Relaxed structures: CdSe

Biaxial strain was applied to CdSe in the (111) plane. Positive strain is tensile. The atoms and the rest of the lattice relaxed, so that the only stress is the imposed one.

CdSe (F-43m), -1.5% biaxial strain in the (111) plane, relaxed in PBEsol (VASP):
{"group": "R3m", "cell": {"a": 4.242, "c": 10.693}, "sites": [["Cd", "3a", 0, 0, 0.9979], ["Se", "3a", 0, 0, 0.7521]]}

CdSe (F-43m), -0.75% biaxial strain in the (111) plane, relaxed in PBEsol (VASP):
{"group": "R3m", "cell": {"a": 4.274, "c": 10.621}, "sites": [["Cd", "3a", 0, 0, 0.001], ["Se", "3a", 0, 0, 0.249]]}

CdSe (F-43m), +0.75% biaxial strain in the (111) plane, relaxed in PBEsol (VASP):
{"group": "R3m", "cell": {"a": 4.339, "c": 10.477}, "sites": [["Cd", "3a", 0, 0, 0.001], ["Se", "3a", 0, 0, 0.749]]}

CdSe (F-43m), +1.5% biaxial strain in the (111) plane, relaxed in PBEsol (VASP):
{"group": "R3m", "cell": {"a": 4.371, "c": 10.406}, "sites": [["Cd", "3a", 0, 0, 0.998], ["Se", "3a", 0, 0, 0.252]]}

CdSe (F-43m), +1.5% biaxial strain in the (111) plane, other dimensions held, relaxed in PBEsol (VASP):
{"group": "R3m", "cell": {"a": 4.371, "c": 10.548}, "sites": [["Cd", "3a", 0, 0, 0.999], ["Se", "3a", 0, 0, 0.251]]}
